Relaxed structures: Hf2NbCN2

Films of Hf2NbCN2 were cut with (100) or (110) faces. Each has the bulk's composition, and bare surfaces. The in-plane lattice was held at the bulk's, and all atoms relaxed.

Hf2NbCN2 (I4mm), relaxed in r2SCAN:
{"group": "I4mm", "cell": {"a": 3.194, "c": 13.635}, "sites": [["C", "2a", 0, 0, 0.5012], ["Hf", "2a", 0, 0, 0.6648], ["Hf", "2a", 0, 0, 0.9952], ["N", "2a", 0, 0, 0.1685], ["N", "2a", 0, 0, 0.8308], ["Nb", "2a", 0, 0, 0.3395]]}

The (100) surface of Hf2NbCN2 (I4mm), 9.5 Å film, relaxed in r2SCAN:
36
Lattice="13.6352 0 0 0 3.1941 0 0 0 20.9375" pbc="T T F"
Hf 6.772 1.597 6.499
N 8.94 1.597 6.535
C 13.597 1.597 6.463
N 4.494 1.597 6.591
Hf 2.294 1.597 6.663
Nb 11.592 1.597 6.671
Hf 9.094 0 7.868
Nb 4.552 0 7.991
C 6.788 0 7.966
N 11.366 0 8.011
Hf 0.008 0 8.09
N 2.278 0 8.132
Hf 6.736 1.597 9.619
N 9.12 1.597 9.607
Nb 11.447 1.597 9.567
C 0.009 1.597 9.721
Hf 2.282 1.597 9.743
N 4.531 1.597 9.749
C 6.827 0 11.216
Hf 9.099 0 11.194
N 11.349 0 11.188
N 2.302 0 11.331
Hf 13.553 0 11.318
Nb 4.629 0 11.37
Hf 6.825 1.597 12.847
N 9.096 1.597 12.806
N 4.549 1.597 12.927
Nb 11.369 1.597 12.947
C 13.606 1.597 12.971
Hf 2.276 1.597 13.07
Nb 4.774 0 14.267
Hf 9.111 0 14.275
N 11.312 0 14.346
N 2.122 0 14.403
Hf 13.59 0 14.439
C 6.779 0 14.475

The (100) surface of Hf2NbCN2 (I4mm), 9.5 Å film, relaxed in PBEsol:
36
Lattice="13.5312 0 0 0 3.1747 0 0 0 20.9375" pbc="T T F"
Hf 6.733 1.587 6.543
C 13.452 1.587 6.462
N 4.484 1.587 6.59
N 8.937 1.587 6.556
Hf 2.284 1.587 6.664
Nb 11.416 1.587 6.722
Hf 9.03 0 7.932
Nb 4.519 0 8.032
C 6.745 0 7.999
Hf 0.001 0 8.068
N 2.263 0 8.101
N 11.286 0 8.05
Hf 6.706 1.587 9.642
N 9.043 1.587 9.64
Nb 11.346 1.587 9.605
C 0 1.587 9.698
Hf 2.264 1.587 9.716
N 4.506 1.587 9.747
C 6.765 0 11.239
Hf 9.03 0 11.222
N 11.271 0 11.191
N 2.278 0 11.297
Nb 4.58 0 11.333
Hf 13.472 0 11.296
N 9.028 1.587 12.837
N 4.521 1.587 12.887
Hf 6.767 1.587 12.869
Nb 11.285 1.587 12.905
C 13.51 1.587 12.939
Hf 2.264 1.587 13.005
Nb 4.65 0 14.215
Hf 9.049 0 14.274
N 11.25 0 14.347
N 2.171 0 14.381
Hf 13.499 0 14.395
C 6.686 0 14.476

The (110) surface of Hf2NbCN2 (I4mm), 11.2 Å film, relaxed in r2SCAN:
30
Lattice="7.182 0.0035 0 -1.4227 4.2873 0 0 0 21.9802" pbc="T T F"
N 1.466 2.866 6.38
C 5.753 4.289 6.373
N 4.282 1.421 6.519
Hf -0.649 2.164 6.516
Hf 3.588 3.57 6.57
Nb 2.095 0.695 6.709
Hf 0.066 0.022 8.733
C 6.443 2.138 8.703
Nb 1.369 2.834 8.688
N 3.589 3.571 8.702
N 2.199 0.73 8.811
Hf 4.353 1.445 8.759
Nb 2.068 0.686 10.99
N 4.295 1.425 10.99
Hf -0.63 2.171 10.99
N 1.481 2.871 10.99
Hf 3.617 3.58 10.99
C 5.737 4.283 10.99
Hf 0.066 0.022 13.248
N 2.199 0.73 13.169
Hf 4.353 1.445 13.221
C 6.443 2.138 13.277
Nb 1.369 2.834 13.292
N 3.589 3.571 13.278
Nb 2.095 0.695 15.271
Hf 3.588 3.57 15.41
N 4.282 1.421 15.461
Hf -0.649 2.164 15.464
N 1.466 2.866 15.6
C 5.753 4.289 15.607

The (110) surface of Hf2NbCN2 (I4mm), 11.2 Å film, relaxed in PBEsol:
30
Lattice="7.1283 0.0002 0 -1.414 4.2613 0 0 0 21.9802" pbc="T T F"
C 0.016 0.005 6.411
N 1.447 2.845 6.437
N 4.258 1.413 6.508
Hf -0.659 2.146 6.541
Hf 3.561 3.547 6.597
Nb 2.105 0.698 6.735
C 6.407 2.126 8.712
Nb 1.37 2.82 8.731
N 3.56 3.547 8.716
Hf 0.049 0.016 8.751
N 2.164 0.718 8.815
Hf 4.307 1.429 8.776
Nb 2.066 0.686 10.99
N 4.258 1.413 10.99
Hf -0.648 2.15 10.99
N 1.454 2.848 10.99
Hf 3.579 3.553 10.99
C 5.7 4.257 10.99
Hf 0.049 0.016 13.229
N 2.164 0.718 13.166
Hf 4.307 1.429 13.204
Nb 1.37 2.82 13.249
C 6.407 2.126 13.268
N 3.56 3.547 13.265
Nb 2.105 0.698 15.245
Hf -0.659 2.146 15.44
Hf 3.561 3.547 15.383
N 4.258 1.413 15.472
N 1.447 2.845 15.543
C 0.016 0.005 15.569
